Relaxed structures: CdAs2

Biaxial strain was applied to CdAs2 in the (110) plane. Positive strain is tensile. The atoms and the rest of the lattice relaxed, so that the only stress is the imposed one.

CdAs2 (I4122), relaxed in BLYP+D3(BJ)-ATM (our DFT code):
{"group": "I4_122", "cell": {"a": 7.929, "c": 4.787}, "sites": [["As", "8f", 0.0562, 0.25, 0.625], ["Cd", "4a", 0, 0, 0]]}

CdAs2 (I4122), relaxed in optPBE-vdW (VASP):
{"group": "I4_122", "cell": {"a": 8.147, "c": 4.821}, "sites": [["As", "8f", 0.0602, 0.25, 0.625], ["Cd", "4a", 0, 0, 0]]}

CdAs2 (I4122), -1.5% biaxial strain in the (110) plane, relaxed in HSE06 (our DFT code):
{"group": "F222", "cell": {"a": 4.636, "b": 11.231, "c": 11.502}, "sites": [["As", "16k", 0.1269, 0.0945, 0.3434], ["Cd", "4a", 0, 0, 0], ["Cd", "4d", 0.25, 0.25, 0.75]]}

CdAs2 (I4122), -1.5% biaxial strain in the (110) plane, relaxed in PBEsol (VASP):
{"group": "F222", "cell": {"a": 4.604, "b": 11.084, "c": 11.368}, "sites": [["As", "16k", 0.1272, 0.0968, 0.3457], ["Cd", "4a", 0, 0, 0], ["Cd", "4d", 0.25, 0.25, 0.75]]}

CdAs2 (I4122), -1.5% biaxial strain in the (110) plane, relaxed in r2SCAN (our DFT code):
{"group": "F222", "cell": {"a": 4.638, "b": 11.213, "c": 11.483}, "sites": [["As", "16k", 0.1268, 0.0949, 0.3439], ["Cd", "4a", 0, 0, 0], ["Cd", "4d", 0.25, 0.25, 0.75]]}

CdAs2 (I4122), -1.5% biaxial strain in the (110) plane, relaxed in optPBE-vdW (VASP):
{"group": "F222", "cell": {"a": 4.749, "b": 11.349, "c": 11.627}, "sites": [["As", "16k", 0.1268, 0.0959, 0.3449], ["Cd", "4a", 0, 0, 0], ["Cd", "4d", 0.25, 0.25, 0.75]]}

CdAs2 (I4122), -3% biaxial strain in the (110) plane, relaxed in HSE06 (our DFT code):
{"group": "F222", "cell": {"a": 4.565, "b": 11.06, "c": 11.608}, "sites": [["As", "16k", 0.1291, 0.0955, 0.3434], ["Cd", "4a", 0, 0, 0], ["Cd", "4d", 0.25, 0.25, 0.75]]}

CdAs2 (I4122), -3% biaxial strain in the (110) plane, relaxed in PBEsol (VASP):
{"group": "F222", "cell": {"a": 4.534, "b": 10.916, "c": 11.491}, "sites": [["As", "16k", 0.1297, 0.0978, 0.3456], ["Cd", "4a", 0, 0, 0], ["Cd", "4d", 0.25, 0.25, 0.75]]}

CdAs2 (I4122), -3% biaxial strain in the (110) plane, relaxed in r2SCAN (our DFT code):
{"group": "F222", "cell": {"a": 4.568, "b": 11.042, "c": 11.591}, "sites": [["As", "16k", 0.1288, 0.0959, 0.3439], ["Cd", "4a", 0, 0, 0], ["Cd", "4d", 0.25, 0.25, 0.75]]}

CdAs2 (I4122), -3% biaxial strain in the (110) plane, relaxed in optPBE-vdW (VASP):
{"group": "F222", "cell": {"a": 4.677, "b": 11.176, "c": 11.74}, "sites": [["As", "16k", 0.1289, 0.0969, 0.3448], ["Cd", "4a", 0, 0, 0], ["Cd", "4d", 0.25, 0.25, 0.75]]}

CdAs2 (I4122), -4.5% biaxial strain in the (110) plane, relaxed in HSE06 (our DFT code):
{"group": "F222", "cell": {"a": 4.494, "b": 10.889, "c": 11.723}, "sites": [["As", "16k", 0.1315, 0.0964, 0.3433], ["Cd", "4a", 0, 0, 0], ["Cd", "4d", 0.25, 0.25, 0.75]]}

CdAs2 (I4122), -4.5% biaxial strain in the (110) plane, relaxed in PBEsol (VASP):
{"group": "F222", "cell": {"a": 4.464, "b": 10.747, "c": 11.626}, "sites": [["As", "16k", 0.1325, 0.0987, 0.3454], ["Cd", "4a", 0, 0, 0], ["Cd", "4d", 0.25, 0.25, 0.75]]}

CdAs2 (I4122), -4.5% biaxial strain in the (110) plane, relaxed in r2SCAN (our DFT code):
{"group": "F222", "cell": {"a": 4.497, "b": 10.871, "c": 11.707}, "sites": [["As", "16k", 0.1311, 0.0968, 0.3438], ["Cd", "4a", 0, 0, 0], ["Cd", "4d", 0.25, 0.25, 0.75]]}

CdAs2 (I4122), -4.5% biaxial strain in the (110) plane, relaxed in BLYP+D3(BJ)-ATM (our DFT code):
{"group": "F222", "cell": {"a": 4.571, "b": 10.709, "c": 11.549}, "sites": [["As", "16k", 0.1313, 0.0996, 0.3468], ["Cd", "4a", 0, 0, 0], ["Cd", "4d", 0.25, 0.25, 0.75]]}

CdAs2 (I4122), -4.5% biaxial strain in the (110) plane, relaxed in optPBE-vdW (VASP):
{"group": "F222", "cell": {"a": 4.604, "b": 11.003, "c": 11.864}, "sites": [["As", "16k", 0.1312, 0.0978, 0.3447], ["Cd", "4a", 0, 0, 0], ["Cd", "4d", 0.25, 0.25, 0.75]]}

CdAs2 (I4122), -4.5% biaxial strain in the (110) plane, relaxed in LDA (CP2K):
{"group": "F222", "cell": {"a": 4.435, "b": 10.649, "c": 11.529}, "sites": [["As", "16k", 0.1324, 0.099, 0.3457], ["Cd", "4a", 0, 0, 0], ["Cd", "4d", 0.25, 0.25, 0.75]]}

CdAs2 (I4122), -4.5% biaxial strain in the (110) plane, other dimensions held, relaxed in HSE06 (our DFT code):
{"group": "F222", "cell": {"a": 4.494, "b": 10.889, "c": 11.402}, "sites": [["As", "16k", 0.1292, 0.0969, 0.345], ["Cd", "4a", 0, 0, 0], ["Cd", "4d", 0.25, 0.25, 0.75]]}

CdAs2 (I4122), -4.5% biaxial strain in the (110) plane, other dimensions held, relaxed in PBEsol (VASP):
{"group": "F222", "cell": {"a": 4.464, "b": 10.747, "c": 11.253}, "sites": [["As", "16k", 0.1295, 0.0994, 0.3475], ["Cd", "4a", 0, 0, 0], ["Cd", "4d", 0.25, 0.25, 0.75]]}

CdAs2 (I4122), -4.5% biaxial strain in the (110) plane, other dimensions held, relaxed in r2SCAN (our DFT code):
{"group": "F222", "cell": {"a": 4.497, "b": 10.871, "c": 11.384}, "sites": [["As", "16k", 0.129, 0.0973, 0.3455], ["Cd", "4a", 0, 0, 0], ["Cd", "4d", 0.25, 0.25, 0.75]]}

CdAs2 (I4122), -4.5% biaxial strain in the (110) plane, other dimensions held, relaxed in optPBE-vdW (VASP):
{"group": "F222", "cell": {"a": 4.604, "b": 11.003, "c": 11.521}, "sites": [["As", "16k", 0.129, 0.0984, 0.3465], ["Cd", "4a", 0, 0, 0], ["Cd", "4d", 0.25, 0.25, 0.75]]}
